Mn2FeCo7 (P1)

Mn2FeCo7 was derived from MnFe4 (C2/m; itself made from Fe by substitution) by replacing 87.5% of the Fe by Co in an ordered pattern.

We optimised the atoms and lattice with plane-wave PBEsol in VASP. We then ran BEEF-vdW (VASP) on the result.

Computing times, on virtual CPUs of a shared Intel Xeon server
Method | k-points | One run
PBEsol (VASP) | 7×8×5 | 3.2 min on 16 CPUs
BEEF-vdW (VASP) | 7×8×5 | 9.1 min on 6 CPUs
One run is the wall time to compute the 10-atom cell from scratch, at fixed geometry with those k-points, plus any analysis of its bands, orbitals and charges, which differs between methods.

The formation energy's elemental references include antiferromagnetic fcc Mn. BEEF-vdW is a GGA with nonlocal correlation for dispersion forces, fitted with surface chemistry in mind. The density of states is a broadened average over interpolated bands, and can be 20% or more from the value at the Fermi level itself. The spins were started parallel, and another order may lie lower.

The crystal is triclinic (P1). Its primitive cell in JSON:
{"lattice_angstrom": [[3.9287, -0.3395, -2.3995], [3.9303, 0.3406, 2.402], [-1.9656, -5.7515, -0.0165]], "species": ["Mn", "Mn", "Fe", "Co", "Co", "Co", "Co", "Co", "Co", "Co"], "fractional": [[0.2482, 0.2497, 0.9997], [0.749, 0.752, 0.9982], [0.9502, 0.7514, 0.4024], [0.4481, 0.2526, 0.4021], [0.8511, 0.2538, 0.2013], [0.3472, 0.7489, 0.2003], [0.145, 0.7533, 0.7966], [0.6423, 0.2585, 0.8022], [0.0567, 0.2375, 0.599], [0.5622, 0.7424, 0.5982]]}

In PBEsol it is unstable against its elements.

Method | Formation energy (eV/atom) | Spin moment per atom (μB) | Volume per atom (Å³) | Density of states within 0.4 eV of E_F (states/eV per atom)
PBEsol | 0.105 | 1.94 | 10.85 | 1.34
BEEF-vdW | n/a | 1.99 | n/a | 1.19

It has no band gap in PBEsol, and the states at the Fermi level are mainly Co d and Mn d. The machine-learned potential MACE-MPA-0 has no result, as it relaxes the crystal to another structure.